Ag5Cu4 (R3)

The starting structure is a calculated one from the Open Quantum Materials Database.

How was it computed?
Our DFT code relaxed the cell in r2SCAN, with our DFT code's soft PAW datasets, plane waves to 500 eV, Gaussian smearing of 0.1 eV. A copy was also relaxed with the machine-learned potential PET-MAD-S 1.6.

Computing times, on virtual CPUs of a shared AMD EPYC server
Method | k-points | One run
r2SCAN (our DFT code) | 8×8×8 | 90 s on 2 CPUs
r2SCAN (VASP) | 8×8×8 | not given
rMS-RPBEl (VASP) | 8×8×8 | not given
r2SCAN+SOC (our DFT code) | 8×8×8 | 1.7 min on 4 CPUs
HSE06 (our DFT code) | 8×8×8 | 70 s on 16 CPUs
HSE12s (our DFT code) | 8×8×8 | 75 s on 16 CPUs
PET-MAD-S 1.6 | n/a | under 1 s on 1 CPU
One run is the wall time to compute the 9-atom cell from scratch, at fixed geometry with those k-points, plus any analysis of its bands, orbitals and charges, which differs between methods.

The density of states is a broadened average over interpolated bands, and can be 20% or more from the value at the Fermi level itself.

What does the calculation predict?
Method | Formation energy (eV/atom) | Bulk modulus (GPa) | Density of states within 0.4 eV of E_F (states/eV per atom)
r2SCAN | 0.121 | n/a | 0.27
PET-MAD-S 1.6 | 0.118 | 108 | n/a

What is known of its stability?
At 0 K, PBEsol in our DFT code finds no imaginary vibration at the zone centre. In r2SCAN it is unstable against its elements.

Where are the atoms?
The crystal is trigonal (R3). Its primitive cell in POSCAR format:
Ag5Cu4
1.0
-4.8175 0 0
-2.4087 -4.1721 0
2.4087 1.3907 6.6478
Cu Ag
4 5
Direct
0.0004 0.0004 0.0014
0.2145 0.8952 0.6902
0.8952 0.5805 0.6902
0.5805 0.2145 0.6902
0.668 0.668 0.0039
0.3343 0.3343 0.003
0.1221 0.45 0.3622
0.45 0.7901 0.3622
0.7901 0.1221 0.3622